Relaxed structures: NbAl3

In NbAl3, one Al atom in 27 (site 1 of 2) was replaced by Ni, As or Sn. All runs used one cell of 36 atoms, in which the atoms and the lattice relaxed.

Ni substituting for Al (site 1 of 2) in NbAl3 (I4/mmm), 1 in 27, relaxed in r2SCAN:
{"group": "I4/mmm", "cell": {"a": 11.475, "c": 8.574}, "sites": [["Al", "4d", 0, 0.5, 0.25], ["Al", "8h", 0.1656, 0.1656, 0.5], ["Al", "8i", 0, 0.3323, 0], ["Al", "16k", 0.1665, 0.3335, 0.25], ["Al", "16n", 0, 0.1642, 0.244], ["Nb", "2b", 0, 0, 0.5], ["Nb", "8h", 0.1676, 0.1676, 0], ["Nb", "8j", 0, 0.334, 0.5], ["Ni", "2a", 0, 0, 0]]}

Ni substituting for Al (site 1 of 2) in NbAl3 (I4/mmm), 1 in 27, relaxed in PBEsol:
{"group": "I4mm", "cell": {"a": 11.444, "c": 8.561}, "sites": [["Al", "4b", 0, 0.5, 0.0841], ["Al", "8c", 0.1655, 0.1655, 0.3341], ["Al", "8d", 0, 0.164, 0.0776], ["Al", "8d", 0, 0.164, 0.5907], ["Al", "8d", 0, 0.3324, 0.8341], ["Al", "16e", 0.1665, 0.3335, 0.0841], ["Nb", "2a", 0, 0, 0.3342], ["Nb", "8c", 0.1676, 0.1676, 0.8341], ["Nb", "8d", 0, 0.334, 0.3341], ["Ni", "2a", 0, 0, 0.8339]]}

Ni substituting for Al (site 1 of 2) in NbAl3 (I4/mmm), 1 in 27, relaxed in HSE06:
{"group": "I4/mmm", "cell": {"a": 11.457, "c": 8.585}, "sites": [["Al", "4d", 0, 0.5, 0.25], ["Al", "8h", 0.1652, 0.1652, 0], ["Al", "8j", 0, 0.3323, 0.5], ["Al", "16k", 0.1665, 0.3335, 0.25], ["Al", "16n", 0, 0.1638, 0.2571], ["Nb", "2a", 0, 0, 0], ["Nb", "8h", 0.1684, 0.1684, 0.5], ["Nb", "8i", 0, 0.3341, 0], ["Ni", "2b", 0, 0, 0.5]]}

Ni substituting for Al (site 1 of 2) in NbAl3 (I4/mmm), 1 in 27, relaxed in HISS:
{"group": "I4/mmm", "cell": {"a": 11.427, "c": 8.562}, "sites": [["Al", "4d", 0, 0.5, 0.25], ["Al", "8h", 0.1651, 0.1651, 0.5], ["Al", "8i", 0, 0.3323, 0], ["Al", "16k", 0.1665, 0.3335, 0.25], ["Al", "16n", 0, 0.1638, 0.2426], ["Nb", "2b", 0, 0, 0.5], ["Nb", "8h", 0.1687, 0.1687, 0], ["Nb", "8j", 0, 0.3341, 0.5], ["Ni", "2a", 0, 0, 0]]}

As substituting for Al (site 1 of 2) in NbAl3 (I4/mmm), 1 in 27, relaxed in r2SCAN:
{"group": "I4/mmm", "cell": {"a": 11.483, "c": 8.616}, "sites": [["Al", "4d", 0, 0.5, 0.25], ["Al", "8h", 0.1675, 0.1675, 0], ["Al", "8j", 0, 0.3335, 0.5], ["Al", "16k", 0.1666, 0.3334, 0.25], ["Al", "16n", 0, 0.1673, 0.2451], ["As", "2b", 0, 0, 0.5], ["Nb", "2a", 0, 0, 0], ["Nb", "8h", 0.1633, 0.1633, 0.5], ["Nb", "8i", 0, 0.3337, 0]]}

As substituting for Al (site 1 of 2) in NbAl3 (I4/mmm), 1 in 27, relaxed in PBEsol:
{"group": "I4/mmm", "cell": {"a": 11.449, "c": 8.606}, "sites": [["Al", "4d", 0, 0.5, 0.25], ["Al", "8h", 0.1676, 0.1676, 0], ["Al", "8j", 0, 0.3334, 0.5], ["Al", "16k", 0.1666, 0.3334, 0.25], ["Al", "16n", 0, 0.1672, 0.2452], ["As", "2b", 0, 0, 0.5], ["Nb", "2a", 0, 0, 0], ["Nb", "8h", 0.163, 0.163, 0.5], ["Nb", "8i", 0, 0.3337, 0]]}

As substituting for Al (site 1 of 2) in NbAl3 (I4/mmm), 1 in 27, relaxed in HSE06:
{"group": "I4/mmm", "cell": {"a": 11.46, "c": 8.623}, "sites": [["Al", "4d", 0, 0.5, 0.25], ["Al", "8h", 0.1674, 0.1674, 0], ["Al", "8j", 0, 0.3334, 0.5], ["Al", "16k", 0.1666, 0.3334, 0.25], ["Al", "16n", 0, 0.1671, 0.2454], ["As", "2b", 0, 0, 0.5], ["Nb", "2a", 0, 0, 0], ["Nb", "8h", 0.1632, 0.1632, 0.5], ["Nb", "8i", 0, 0.3337, 0]]}

As substituting for Al (site 1 of 2) in NbAl3 (I4/mmm), 1 in 27, relaxed in HISS:
{"group": "I4/mmm", "cell": {"a": 11.432, "c": 8.594}, "sites": [["Al", "4d", 0, 0.5, 0.25], ["Al", "8h", 0.1674, 0.1674, 0.5], ["Al", "8i", 0, 0.3334, 0], ["Al", "16k", 0.1666, 0.3334, 0.25], ["Al", "16n", 0, 0.1671, 0.2546], ["As", "2a", 0, 0, 0], ["Nb", "2b", 0, 0, 0.5], ["Nb", "8h", 0.1632, 0.1632, 0], ["Nb", "8j", 0, 0.3337, 0.5]]}

Sn substituting for Al (site 1 of 2) in NbAl3 (I4/mmm), 1 in 27, relaxed in r2SCAN:
{"group": "I4/mmm", "cell": {"a": 11.56, "c": 8.605}, "sites": [["Al", "4d", 0, 0.5, 0.25], ["Al", "8h", 0.1664, 0.1664, 0], ["Al", "8j", 0, 0.3338, 0.5], ["Al", "16k", 0.1667, 0.3333, 0.25], ["Al", "16n", 0, 0.1693, 0.2453], ["Nb", "2a", 0, 0, 0], ["Nb", "8h", 0.1685, 0.1685, 0.5], ["Nb", "8i", 0, 0.3334, 0], ["Sn", "2b", 0, 0, 0.5]]}

Sn substituting for Al (site 1 of 2) in NbAl3 (I4/mmm), 1 in 27, relaxed in PBEsol:
{"group": "I4/mmm", "cell": {"a": 11.526, "c": 8.595}, "sites": [["Al", "4d", 0, 0.5, 0.25], ["Al", "8h", 0.1663, 0.1663, 0], ["Al", "8j", 0, 0.3338, 0.5], ["Al", "16k", 0.1667, 0.3333, 0.25], ["Al", "16n", 0, 0.1692, 0.2455], ["Nb", "2a", 0, 0, 0], ["Nb", "8h", 0.1685, 0.1685, 0.5], ["Nb", "8i", 0, 0.3333, 0], ["Sn", "2b", 0, 0, 0.5]]}

Sn substituting for Al (site 1 of 2) in NbAl3 (I4/mmm), 1 in 27, relaxed in HSE06:
{"group": "I4/mmm", "cell": {"a": 11.54, "c": 8.611}, "sites": [["Al", "4d", 0, 0.5, 0.25], ["Al", "8h", 0.1664, 0.1664, 0], ["Al", "8j", 0, 0.3339, 0.5], ["Al", "16k", 0.1668, 0.3332, 0.25], ["Al", "16n", 0, 0.1693, 0.2453], ["Nb", "2a", 0, 0, 0], ["Nb", "8h", 0.1684, 0.1684, 0.5], ["Nb", "8i", 0, 0.3333, 0], ["Sn", "2b", 0, 0, 0.5]]}

Sn substituting for Al (site 1 of 2) in NbAl3 (I4/mmm), 1 in 27, relaxed in HISS:
{"group": "I4/mmm", "cell": {"a": 11.511, "c": 8.582}, "sites": [["Al", "4d", 0, 0.5, 0.25], ["Al", "8h", 0.1664, 0.1664, 0], ["Al", "8j", 0, 0.3339, 0.5], ["Al", "16k", 0.1668, 0.3332, 0.25], ["Al", "16n", 0, 0.1693, 0.2454], ["Nb", "2a", 0, 0, 0], ["Nb", "8h", 0.1683, 0.1683, 0.5], ["Nb", "8i", 0, 0.3333, 0], ["Sn", "2b", 0, 0, 0.5]]}
